Relaxed structures: Nb4ZnAlC2

In Nb4ZnAlC2, one Nb atom in 16 (site 1 of 2) was replaced by Zr, Ta or W. All runs used one cell of 32 atoms, in which the atoms and the lattice relaxed.

Nb4ZnAlC2 (P-6m2), relaxed in r2SCAN+SOC:
{"group": "P-6m2", "cell": {"a": 3.129, "c": 13.768}, "sites": [["Al", "1d", "1/3", "2/3", 0.5], ["C", "2i", "2/3", "1/3", 0.2468], ["Nb", "2g", 0, 0, 0.337], ["Nb", "2h", "1/3", "2/3", 0.1602], ["Zn", "1a", 0, 0, 0]]}

Nb4ZnAlC2 (P-6m2), relaxed in HSE12s:
{"group": "P-6m2", "cell": {"a": 3.11, "c": 13.807}, "sites": [["Al", "1d", "1/3", "2/3", 0.5], ["C", "2i", "2/3", "1/3", 0.2487], ["Nb", "2g", 0, 0, 0.3374], ["Nb", "2h", "1/3", "2/3", 0.1637], ["Zn", "1a", 0, 0, 0]]}

Zr substituting for Nb (site 1 of 2) in Nb4ZnAlC2 (P-6m2), 1 in 16, relaxed in r2SCAN:
{"group": "P3m1", "cell": {"a": 6.276, "c": 13.812}, "sites": [["Al", "1a", 0, 0, 0.4996], ["Al", "3d", 0.5061, 0.0121, 0.5028], ["C", "1c", "2/3", "1/3", 0.2459], ["C", "1c", "2/3", "1/3", 0.7542], ["C", "3d", 0.165, 0.3301, 0.2444], ["C", "3d", 0.167, 0.3339, 0.7539], ["Nb", "1a", 0, 0, 0.1574], ["Nb", "1a", 0, 0, 0.8408], ["Nb", "1b", "1/3", "2/3", 0.6624], ["Nb", "3d", 0.0006, 0.5003, 0.8398], ["Nb", "3d", 0.332, 0.166, 0.3354], ["Nb", "3d", 0.3329, 0.1665, 0.6651], ["Nb", "3d", 0.5, 0, 0.159], ["Zn", "1b", "1/3", "2/3", 0.9995], ["Zn", "3d", 0.337, 0.1685, 0.9991], ["Zr", "1b", "1/3", "2/3", 0.3417]]}

Zr substituting for Nb (site 1 of 2) in Nb4ZnAlC2 (P-6m2), 1 in 16, relaxed in PBEsol:
{"group": "P3m1", "cell": {"a": 6.243, "c": 13.703}, "sites": [["Al", "1a", 0, 0, 0.4997], ["Al", "3d", 0.5054, 0.0108, 0.5028], ["C", "1c", "2/3", "1/3", 0.2458], ["C", "1c", "2/3", "1/3", 0.7543], ["C", "3d", 0.1652, 0.3304, 0.2443], ["C", "3d", 0.167, 0.3339, 0.7541], ["Nb", "1a", 0, 0, 0.1575], ["Nb", "1a", 0, 0, 0.8407], ["Nb", "1b", "1/3", "2/3", 0.6635], ["Nb", "3d", 0.0005, 0.5002, 0.8399], ["Nb", "3d", 0.332, 0.166, 0.3346], ["Nb", "3d", 0.333, 0.1665, 0.6657], ["Nb", "3d", 0.5, 0, 0.1589], ["Zn", "1b", "1/3", "2/3", 0.9994], ["Zn", "3d", 0.3361, 0.1681, 0.9991], ["Zr", "1b", "1/3", "2/3", 0.3408]]}

Zr substituting for Nb (site 1 of 2) in Nb4ZnAlC2 (P-6m2), 1 in 16, relaxed in r2SCAN+SOC:
{"group": "P3m1", "cell": {"a": 6.275, "c": 13.815}, "sites": [["Al", "1a", 0, 0, 0.4996], ["Al", "3d", 0.506, 0.0121, 0.5028], ["C", "1c", "2/3", "1/3", 0.2459], ["C", "1c", "2/3", "1/3", 0.7541], ["C", "3d", 0.165, 0.3301, 0.2444], ["C", "3d", 0.167, 0.3339, 0.7539], ["Nb", "1a", 0, 0, 0.1574], ["Nb", "1a", 0, 0, 0.8408], ["Nb", "1b", "1/3", "2/3", 0.6624], ["Nb", "3d", 0.0006, 0.5003, 0.8398], ["Nb", "3d", 0.332, 0.166, 0.3354], ["Nb", "3d", 0.3329, 0.1665, 0.665], ["Nb", "3d", 0.5, 0, 0.159], ["Zn", "1b", "1/3", "2/3", 0.9995], ["Zn", "3d", 0.3371, 0.1686, 0.9991], ["Zr", "1b", "1/3", "2/3", 0.3417]]}

Zr substituting for Nb (site 1 of 2) in Nb4ZnAlC2 (P-6m2), 1 in 16, relaxed in HSE06:
{"group": "P3m1", "cell": {"a": 6.247, "c": 13.84}, "sites": [["Al", "1a", 0, 0, 0.4997], ["Al", "3d", 0.5055, 0.0109, 0.503], ["C", "1c", "2/3", "1/3", 0.2473], ["C", "1c", "2/3", "1/3", 0.7529], ["C", "3d", 0.1651, 0.3301, 0.2457], ["C", "3d", 0.167, 0.334, 0.7526], ["Nb", "1a", 0, 0, 0.16], ["Nb", "1a", 0, 0, 0.8379], ["Nb", "1b", "1/3", "2/3", 0.6625], ["Nb", "3d", 0.0006, 0.5003, 0.8372], ["Nb", "3d", 0.3318, 0.1659, 0.3356], ["Nb", "3d", 0.3332, 0.1666, 0.665], ["Nb", "3d", 0.5001, 0.0002, 0.1615], ["Zn", "1b", "1/3", "2/3", 0.9994], ["Zn", "3d", 0.3345, 0.1672, 0.999], ["Zr", "1b", "1/3", "2/3", 0.3418]]}

Zr substituting for Nb (site 1 of 2) in Nb4ZnAlC2 (P-6m2), 1 in 16, relaxed in HSE12s:
{"group": "P3m1", "cell": {"a": 6.234, "c": 13.873}, "sites": [["Al", "1a", 0, 0, 0.4997], ["Al", "3d", 0.5055, 0.0109, 0.503], ["C", "1c", "2/3", "1/3", 0.2478], ["C", "1c", "2/3", "1/3", 0.7523], ["C", "3d", 0.165, 0.33, 0.2462], ["C", "3d", 0.167, 0.334, 0.752], ["Nb", "1a", 0, 0, 0.1608], ["Nb", "1a", 0, 0, 0.8371], ["Nb", "1b", "1/3", "2/3", 0.6621], ["Nb", "3d", 0.0006, 0.5003, 0.8364], ["Nb", "3d", 0.3319, 0.1659, 0.3358], ["Nb", "3d", 0.3331, 0.1666, 0.6646], ["Nb", "3d", 0.5001, 0.0001, 0.1623], ["Zn", "1b", "1/3", "2/3", 0.9995], ["Zn", "3d", 0.3344, 0.1672, 0.9991], ["Zr", "1b", "1/3", "2/3", 0.3422]]}

Ta substituting for Nb (site 1 of 2) in Nb4ZnAlC2 (P-6m2), 1 in 16, relaxed in r2SCAN:
{"group": "P3m1", "cell": {"a": 6.253, "c": 13.768}, "sites": [["Al", "1a", 0, 0, 0.5], ["Al", "3d", 0.0016, 0.5008, 0.4999], ["C", "1c", "2/3", "1/3", 0.2469], ["C", "1c", "2/3", "1/3", 0.753], ["C", "3d", 0.1667, 0.3334, 0.753], ["C", "3d", 0.1677, 0.3354, 0.2474], ["Nb", "1a", 0, 0, 0.1612], ["Nb", "1a", 0, 0, 0.8394], ["Nb", "1b", "1/3", "2/3", 0.6629], ["Nb", "3d", 0.3335, 0.1667, 0.6626], ["Nb", "3d", 0.3335, 0.1668, 0.3375], ["Nb", "3d", 0.5001, 0.0001, 0.8398], ["Nb", "3d", 0.5003, 0.0005, 0.1599], ["Ta", "1b", "1/3", "2/3", 0.3364], ["Zn", "1b", "1/3", "2/3", 0.9999], ["Zn", "3d", 0.3309, 0.1655, 0]]}

Ta substituting for Nb (site 1 of 2) in Nb4ZnAlC2 (P-6m2), 1 in 16, relaxed in PBEsol:
{"group": "P3m1", "cell": {"a": 6.225, "c": 13.655}, "sites": [["Al", "1a", 0, 0, 0.5001], ["Al", "3d", 0.001, 0.5005, 0.5], ["C", "1c", "2/3", "1/3", 0.2468], ["C", "1c", "2/3", "1/3", 0.7532], ["C", "3d", "1/6", 0.3333, 0.7531], ["C", "3d", 0.1675, 0.335, 0.2471], ["Nb", "1a", 0, 0, 0.1611], ["Nb", "1a", 0, 0, 0.8395], ["Nb", "1b", "1/3", "2/3", 0.6637], ["Nb", "3d", 0.3334, 0.1667, 0.6635], ["Nb", "3d", 0.3334, 0.1667, 0.3366], ["Nb", "3d", 0.5, 0.0001, 0.8397], ["Nb", "3d", 0.5002, 0.0004, 0.16], ["Ta", "1b", "1/3", "2/3", 0.3359], ["Zn", "1b", "1/3", "2/3", 0.9999], ["Zn", "3d", 0.3321, 0.166, 0]]}

Ta substituting for Nb (site 1 of 2) in Nb4ZnAlC2 (P-6m2), 1 in 16, relaxed in r2SCAN+SOC:
{"group": "P3m1", "cell": {"a": 6.252, "c": 13.769}, "sites": [["Al", "1a", 0, 0, 0.5], ["Al", "3d", 0.0018, 0.5009, 0.4999], ["C", "1c", "2/3", "1/3", 0.2469], ["C", "1c", "2/3", "1/3", 0.753], ["C", "3d", 0.1667, 0.3334, 0.753], ["C", "3d", 0.1677, 0.3354, 0.2474], ["Nb", "1a", 0, 0, 0.1612], ["Nb", "1a", 0, 0, 0.8394], ["Nb", "1b", "1/3", "2/3", 0.6629], ["Nb", "3d", 0.3335, 0.1667, 0.6626], ["Nb", "3d", 0.3335, 0.1667, 0.3375], ["Nb", "3d", 0.5001, 0.0001, 0.8398], ["Nb", "3d", 0.5003, 0.0006, 0.1599], ["Ta", "1b", "1/3", "2/3", 0.3363], ["Zn", "1b", "1/3", "2/3", 0.9999], ["Zn", "3d", 0.3304, 0.1652, 0]]}

Ta substituting for Nb (site 1 of 2) in Nb4ZnAlC2 (P-6m2), 1 in 16, relaxed in HSE06:
{"group": "P3m1", "cell": {"a": 6.232, "c": 13.779}, "sites": [["Al", "1a", 0, 0, 0.5001], ["Al", "3d", 0.0005, 0.5002, 0.5001], ["C", "1c", "2/3", "1/3", 0.2481], ["C", "1c", "2/3", "1/3", 0.7518], ["C", "3d", 0.1667, 0.3333, 0.7518], ["C", "3d", 0.1675, 0.3349, 0.2484], ["Nb", "1a", 0, 0, 0.1635], ["Nb", "1a", 0, 0, 0.837], ["Nb", "1b", "1/3", "2/3", 0.6628], ["Nb", "3d", 0, 0.5, 0.837], ["Nb", "3d", 0.3334, 0.1667, 0.3374], ["Nb", "3d", 0.3334, 0.1667, 0.6628], ["Nb", "3d", 0.5002, 0.0005, 0.1626], ["Ta", "1b", "1/3", "2/3", 0.3368], ["Zn", "1b", "1/3", "2/3", 0.9999], ["Zn", "3d", 0.3331, 0.1665, 0]]}

Ta substituting for Nb (site 1 of 2) in Nb4ZnAlC2 (P-6m2), 1 in 16, relaxed in HSE12s:
{"group": "P3m1", "cell": {"a": 6.216, "c": 13.818}, "sites": [["Al", "1a", 0, 0, 0.5001], ["Al", "3d", 0.0004, 0.5002, 0.5001], ["C", "1c", "2/3", "1/3", 0.2487], ["C", "1c", "2/3", "1/3", 0.7512], ["C", "3d", 0.1667, 0.3334, 0.7512], ["C", "3d", 0.1674, 0.3348, 0.2489], ["Nb", "1a", 0, 0, 0.1643], ["Nb", "1a", 0, 0, 0.8361], ["Nb", "1b", "1/3", "2/3", 0.6625], ["Nb", "3d", 0.3334, 0.1667, 0.3377], ["Nb", "3d", 0.3334, 0.1667, 0.6624], ["Nb", "3d", 0.5, 0, 0.8362], ["Nb", "3d", 0.5003, 0.0005, 0.1634], ["Ta", "1b", "1/3", "2/3", 0.3372], ["Zn", "1b", "1/3", "2/3", 0.9999], ["Zn", "3d", 0.3323, 0.1662, 0]]}

W substituting for Nb (site 1 of 2) in Nb4ZnAlC2 (P-6m2), 1 in 16, relaxed in r2SCAN:
{"group": "P3m1", "cell": {"a": 6.251, "c": 13.705}, "sites": [["Al", "1a", 0, 0, 0.4999], ["Al", "3d", 0.0148, 0.5074, 0.4978], ["C", "1c", "2/3", "1/3", 0.2476], ["C", "1c", "2/3", "1/3", 0.7522], ["C", "3d", 0.166, 0.3321, 0.7525], ["C", "3d", 0.1674, 0.3347, 0.249], ["Nb", "1a", 0, 0, 0.1624], ["Nb", "1a", 0, 0, 0.8391], ["Nb", "1b", "1/3", "2/3", 0.6641], ["Nb", "3d", 0.3335, 0.1668, 0.6607], ["Nb", "3d", 0.3345, 0.1673, 0.3385], ["Nb", "3d", 0.5002, 0.0004, 0.1614], ["Nb", "3d", 0.5003, 0.0006, 0.8397], ["W", "1b", "1/3", "2/3", 0.3332], ["Zn", "1b", "1/3", "2/3", 0.0005], ["Zn", "3d", 0.332, 0.166, 0.0007]]}

W substituting for Nb (site 1 of 2) in Nb4ZnAlC2 (P-6m2), 1 in 16, relaxed in PBEsol:
{"group": "P3m1", "cell": {"a": 6.222, "c": 13.595}, "sites": [["Al", "1a", 0, 0, 0.4999], ["Al", "3d", 0.0119, 0.5059, 0.498], ["C", "1c", "2/3", "1/3", 0.2474], ["C", "1c", "2/3", "1/3", 0.7524], ["C", "3d", 0.1661, 0.3323, 0.7527], ["C", "3d", 0.1673, 0.3346, 0.2486], ["Nb", "1a", 0, 0, 0.1622], ["Nb", "1a", 0, 0, 0.8393], ["Nb", "1b", "1/3", "2/3", 0.6645], ["Nb", "3d", 0.3334, 0.1667, 0.6618], ["Nb", "3d", 0.3344, 0.1672, 0.3376], ["Nb", "3d", 0.5002, 0.0004, 0.1613], ["Nb", "3d", 0.5002, 0.0005, 0.8397], ["W", "1b", "1/3", "2/3", 0.3329], ["Zn", "1b", "1/3", "2/3", 0.0005], ["Zn", "3d", 0.332, 0.166, 0.0007]]}

W substituting for Nb (site 1 of 2) in Nb4ZnAlC2 (P-6m2), 1 in 16, relaxed in r2SCAN+SOC:
{"group": "P3m1", "cell": {"a": 6.251, "c": 13.704}, "sites": [["Al", "1a", 0, 0, 0.4998], ["Al", "3d", 0.0148, 0.5074, 0.4978], ["C", "1c", "2/3", "1/3", 0.2477], ["C", "1c", "2/3", "1/3", 0.7521], ["C", "3d", 0.166, 0.3321, 0.7525], ["C", "3d", 0.1674, 0.3347, 0.249], ["Nb", "1a", 0, 0, 0.1624], ["Nb", "1a", 0, 0, 0.8391], ["Nb", "1b", "1/3", "2/3", 0.6641], ["Nb", "3d", 0.3335, 0.1668, 0.6607], ["Nb", "3d", 0.3345, 0.1673, 0.3385], ["Nb", "3d", 0.5002, 0.0004, 0.1614], ["Nb", "3d", 0.5003, 0.0006, 0.8397], ["W", "1b", "1/3", "2/3", 0.3332], ["Zn", "1b", "1/3", "2/3", 0.0005], ["Zn", "3d", 0.3318, 0.1659, 0.0007]]}

W substituting for Nb (site 1 of 2) in Nb4ZnAlC2 (P-6m2), 1 in 16, relaxed in HSE06:
{"group": "P3m1", "cell": {"a": 6.233, "c": 13.7}, "sites": [["Al", "1a", 0, 0, 0.4998], ["Al", "3d", 0.0134, 0.5067, 0.4978], ["C", "1c", "2/3", "1/3", 0.2489], ["C", "1c", "2/3", "1/3", 0.7509], ["C", "3d", 0.166, 0.332, 0.7512], ["C", "3d", 0.1669, 0.3338, 0.2501], ["Nb", "1a", 0, 0, 0.1648], ["Nb", "1a", 0, 0, 0.8366], ["Nb", "1b", "1/3", "2/3", 0.664], ["Nb", "3d", 0.3333, 0.1666, 0.6608], ["Nb", "3d", 0.3344, 0.1672, 0.3383], ["Nb", "3d", 0.5001, 0.0002, 0.1644], ["Nb", "3d", 0.5003, 0.0005, 0.8369], ["W", "1b", "1/3", "2/3", 0.3335], ["Zn", "1b", "1/3", "2/3", 0.0007], ["Zn", "3d", 0.3328, 0.1664, 0.0007]]}

W substituting for Nb (site 1 of 2) in Nb4ZnAlC2 (P-6m2), 1 in 16, relaxed in HSE12s:
{"group": "P3m1", "cell": {"a": 6.217, "c": 13.739}, "sites": [["Al", "1a", 0, 0, 0.4998], ["Al", "3d", 0.0131, 0.5066, 0.4978], ["C", "1c", "2/3", "1/3", 0.2494], ["C", "1c", "2/3", "1/3", 0.7503], ["C", "3d", 0.166, 0.332, 0.7507], ["C", "3d", 0.1669, 0.3338, 0.2506], ["Nb", "1a", 0, 0, 0.1655], ["Nb", "1a", 0, 0, 0.836], ["Nb", "1b", "1/3", "2/3", 0.6636], ["Nb", "3d", 0.3333, 0.1666, 0.6605], ["Nb", "3d", 0.3344, 0.1672, 0.3386], ["Nb", "3d", 0.5001, 0.0002, 0.1652], ["Nb", "3d", 0.5002, 0.0004, 0.8362], ["W", "1b", "1/3", "2/3", 0.3339], ["Zn", "1b", "1/3", "2/3", 0.0007], ["Zn", "3d", 0.334, 0.167, 0.0007]]}
